Magnetic moments of NiFe2IrO6 (P-1)

The starting structure is that of Mg2IrNiO6 (P21/c), with Mg replaced by Fe.

Method
VASP relaxed the atoms and the lattice in PBE+U, with PBE PAW potentials (O, Fe_pv, Ni_pv, Ir), a 520 eV cutoff, Gaussian smearing of 0.05 eV, U = 5.3 eV on Fe d, U = 6.2 eV on Ni d and 5×4×3 k-points along the computed cell's own vectors. r2SCAN was run once at that geometry, with no U, from the same starting spins. The spins are collinear and spin–orbit coupling is left out, so no moment has an orbital part. An atom's moment is the part within a sphere round it, so the atoms' moments needn't add up to the cell's. In a test, such moments on V to Ni lay typically 0.2 to 0.4 μB from measured ordered moments. In a test, a search of spin orders like the one below ended with antiparallel spins for three in four known antiferromagnets, and with parallel ones for seven in eight ferromagnets.

Computing times, on virtual CPUs of a shared server
Method | k-points | Work | Runs | Total CPU time
PBE+U (VASP) | 5×4×3 | 1 cell of 20 atoms, relaxed | 18 | 14 h
r2SCAN (VASP) | 5×4×3 | 1 cell of 20 atoms, fixed geometry | 1 | 91 min
A total includes any relaxation, mostly from another method's geometry, and further runs for band edges, spin states, other properties or references, whose cells and meshes can differ.

The relaxed crystal lies within 0.1 Å of the higher symmetry P21/c. In a test of crystals so near a higher symmetry, about one in twenty had stopped over 1 meV per atom short of its minimum. In a metal, r2SCAN tends to overstate moments. The PBE+U formation energy is against the pure elements, each relaxed by the same method but with no U on Fe or Ni. It includes the fitted corrections of Wang et al. (2021) that the Materials Project uses: −0.687 eV for each O, −2.256 eV for each Fe and −2.541 eV for each Ni. In a test on known compounds, such values lay typically 0.05 eV per atom from measured enthalpies, and over 0.18 in one case of ten. It doesn't show whether the crystal is stable against other compounds.

Results
Net spin moment of the 20-atom cell: PBE+U gives 2.00 μB, r2SCAN gives 2.00 μB
Formation energy: PBE+U gives −1.335 eV/atom
Volume: PBE+U gives 10.44 Å³ per atom

In PBE+U the state given has antiparallel spins that don't cancel, and no gap or one of under 0.1 eV. Its spins started with sizes of 5 μB on Fe, 1 μB on Ni and 1 μB on Ir. The crystal was first relaxed from a start with parallel spins, and two other patterns of signs were then tried at that geometry. The lower lay 31 meV per atom of Fe, Ir or Ni below the first state, so it was relaxed in its turn and is the one given. The first had antiparallel spins that don't cancel, with a net moment of 22.00 μB for this cell. An order that wasn't tried may lie lower. The relaxation kept the symmetry of the atoms and their starting spins. Any distortions of under 0.02 Å were then averaged out. The crystal started in the space group P21/c and ended in P-1. That change may belong to this one state at 0 K, and need not be seen in a sample.

Structure
The crystal is triclinic, P-1 (No. 2), with a = 5.192 Å, b = 5.216 Å, c = 7.710 Å, α = 89.8°, β = 89.2°, γ = 90.0°. These and the sites are of the conventional cell, and the computed one has 20 atoms.

Element | Site | Position | Spin moment in PBE+U (μB) | Spin moment in r2SCAN (μB)
O | 2i | 0.1470, 0.3960, 0.2673 | −0.03 | −0.02
O | 2i | 0.1626, 0.1682, 0.9633 | 0.08 | 0.12
O | 2i | 0.1832, 0.1976, 0.6141 | 0.02 | 0.04
O | 2i | 0.6834, 0.3060, 0.1105 | −0.05 | −0.04
O | 2i | 0.6612, 0.3292, 0.4581 | −0.20 | −0.21
O | 2i | 0.3507, 0.8976, 0.2344 | 0.02 | 0.05
Fe | 2i | 0.9939, 0.0487, 0.2190 | 4.21 | 3.98
Fe | 2i | 0.5054, 0.5469, 0.2801 | −4.22 | −4.00
Ni | 1c | 0, 1/2, 0 | 1.74 | 1.54
Ni | 1f | 1/2, 0, 1/2 | 1.73 | 1.52
Ir | 1g | 0, 1/2, 1/2 | −0.52 | −0.47
Ir | 1d | 1/2, 0, 0 | −0.53 | −0.45